Relaxed structures: Y2TaNbSi2

One point defect at a time was put into Y2TaNbSi2: Y vacancy; Nb interstitial; H interstitial. The perfect cell has 24 atoms. Its lattice was held, and the atoms relaxed.

A neutral Y vacancy in Y2TaNbSi2 (P-4m2), 24-atom cell, relaxed in r2SCAN:
23
Lattice="0 8.0232 0 -8.0232 0 0 4.0116 4.0116 7.7374" pbc="T T T"
Nb -6.028 2.006 0.027
Nb -1.995 2.006 0.027
Ta 0 4.001 0.025
Ta 0 8.034 0.025
Si -5.998 4.031 1.832
Si -2.025 4.031 1.832
Si -5.998 8.003 1.832
Si -2.025 8.003 1.832
Y -4.012 2.006 2.665
Y -4.012 6.017 2.727
Y 0 6.017 2.663
Y -1.986 3.993 5.029
Y 1.986 3.993 5.029
Y -1.986 8.041 5.029
Y 1.986 8.041 5.029
Si -4.012 6.017 5.919
Si 0 6.017 5.888
Si -4.012 10.029 5.877
Si 0 10.029 5.935
Ta 0 4.011 7.726
Ta 0 8.024 7.726
Nb -2.015 10.029 7.721
Nb 2.015 10.029 7.721

A neutral Y vacancy in Y2TaNbSi2 (P-4m2), 24-atom cell, relaxed in PBEsol:
23
Lattice="0 7.9286 0 -7.9286 0 0 3.9643 3.9643 7.6899" pbc="T T T"
Ta 0 0.01 0.018
Nb -5.959 1.982 0.021
Nb -1.969 1.982 0.021
Ta 0 3.954 0.018
Si -5.934 3.977 1.835
Si -1.994 3.977 1.835
Si -5.934 7.916 1.835
Si -1.994 7.916 1.835
Y -3.964 1.982 2.673
Y -3.964 5.946 2.725
Y 0 5.946 2.672
Y -1.962 3.946 4.98
Y 1.962 3.946 4.98
Y -1.962 7.947 4.98
Y 1.962 7.947 4.98
Si 0 5.946 5.842
Si -3.964 9.911 5.831
Si -3.964 5.946 5.859
Si 0 9.911 5.899
Ta 0 3.968 7.684
Ta 0 7.925 7.684
Nb -1.993 9.911 7.679
Nb 1.993 9.911 7.679

A neutral Nb interstitial in Y2TaNbSi2 (P-4m2), 24-atom cell, relaxed in r2SCAN:
{"group": "I-4m2", "cell": {"a": 8.023, "c": 15.475}, "sites": [["Nb", "2a", 0, 0, 0], ["Nb", "2b", 0, 0, 0.5], ["Nb", "2c", 0, 0.5, 0.25], ["Nb", "4f", 0, 0.5, 0.0118], ["Si", "8i", 0, 0.2531, 0.1265], ["Si", "8i", 0, 0.2666, 0.6112], ["Ta", "8g", 0.2432, 0.2432, 0], ["Y", "8i", 0, 0.2092, 0.3308], ["Y", "8i", 0, 0.2501, 0.8243]]}

A neutral Nb interstitial in Y2TaNbSi2 (P-4m2), 24-atom cell, relaxed in PBEsol:
{"group": "I-4m2", "cell": {"a": 7.929, "c": 15.38}, "sites": [["Nb", "2a", 0, 0, 0], ["Nb", "2b", 0, 0, 0.5], ["Nb", "2c", 0, 0.5, 0.25], ["Nb", "4f", 0, 0.5, 0.012], ["Si", "8i", 0, 0.252, 0.1273], ["Si", "8i", 0, 0.2683, 0.6119], ["Ta", "8g", 0.2428, 0.2428, 0], ["Y", "8i", 0, 0.2086, 0.3307], ["Y", "8i", 0, 0.2503, 0.8229]]}

A neutral H interstitial in Y2TaNbSi2 (P-4m2), 24-atom cell, relaxed in r2SCAN:
{"group": "I-4m2", "cell": {"a": 8.023, "c": 15.475}, "sites": [["H", "2c", 0, 0.5, 0.25], ["Nb", "2a", 0, 0, 0], ["Nb", "2b", 0, 0, 0.5], ["Nb", "4f", 0, 0.5, 0.5005], ["Si", "8i", 0, 0.2457, 0.1166], ["Si", "8i", 0, 0.2486, 0.6201], ["Ta", "8g", 0.2489, 0.2489, 0.5], ["Y", "8i", 0, 0.2496, 0.8244], ["Y", "8i", 0, 0.2575, 0.3236]]}

A neutral H interstitial in Y2TaNbSi2 (P-4m2), 24-atom cell, relaxed in PBEsol:
{"group": "I-4m2", "cell": {"a": 7.929, "c": 15.38}, "sites": [["H", "2c", 0, 0.5, 0.25], ["Nb", "2a", 0, 0, 0], ["Nb", "2b", 0, 0, 0.5], ["Nb", "4f", 0, 0.5, 0.5003], ["Si", "8i", 0, 0.2463, 0.1179], ["Si", "8i", 0, 0.2489, 0.6205], ["Ta", "8g", 0.2492, 0.2492, 0.5], ["Y", "8i", 0, 0.2499, 0.8233], ["Y", "8i", 0, 0.256, 0.3228]]}
